Relaxed structures: CoPt3

In CoPt3, every Pt atom was replaced by Ni, Pd or Ir. Each began in the structure of CoPt3, and the atoms and the lattice relaxed within its symmetry.

CoPt3 (I4/mmm), spin-polarized, relaxed in LDA (our DFT code):
{"group": "I4/mmm", "cell": {"a": 3.797, "c": 7.63}, "sites": [["Co", "2a", 0, 0, 0], ["Pt", "2b", 0, 0, 0.5], ["Pt", "4d", 0, 0.5, 0.25]]}

CoNi3 (I4/mmm), spin-polarized, relaxed in LDA (our DFT code):
{"group": "I4/mmm", "cell": {"a": 3.414, "c": 6.884}, "sites": [["Co", "2a", 0, 0, 0], ["Ni", "2b", 0, 0, 0.5], ["Ni", "4d", 0, 0.5, 0.25]]}

CoPd3 (I4/mmm), spin-polarized, relaxed in PBEsol (VASP):
{"group": "I4/mmm", "cell": {"a": 3.789, "c": 7.628}, "sites": [["Co", "2a", 0, 0, 0], ["Pd", "2b", 0, 0, 0.5], ["Pd", "4d", 0, 0.5, 0.25]]}

CoPd3 (I4/mmm), spin-polarized, relaxed in LDA (our DFT code):
{"group": "I4/mmm", "cell": {"a": 3.754, "c": 7.558}, "sites": [["Co", "2a", 0, 0, 0], ["Pd", "2b", 0, 0, 0.5], ["Pd", "4d", 0, 0.5, 0.25]]}

CoIr3 (I4/mmm), held on the lattice of CoPt3, spin-polarized, relaxed in PBEsol (VASP) (doubtful):
{"group": "I4/mmm", "cell": {"a": 3.821, "c": 7.696}, "sites": [["Co", "2a", 0, 0, 0], ["Ir", "2b", 0, 0, 0.5], ["Ir", "4d", 0, 0.5, 0.25]]}

CoIr3 (I4/mmm), held on the lattice of CoPt3, spin-polarized, relaxed in LDA (our DFT code):
{"group": "I4/mmm", "cell": {"a": 3.797, "c": 7.63}, "sites": [["Co", "2a", 0, 0, 0], ["Ir", "2b", 0, 0, 0.5], ["Ir", "4d", 0, 0.5, 0.25]]}

CoIr3 (I4/mmm), held on the lattice of CoPt3, spin-polarized, relaxed in r2SCAN (our DFT code) (doubtful):
{"group": "I4/mmm", "cell": {"a": 3.863, "c": 7.753}, "sites": [["Co", "2a", 0, 0, 0], ["Ir", "2b", 0, 0, 0.5], ["Ir", "4d", 0, 0.5, 0.25]]}
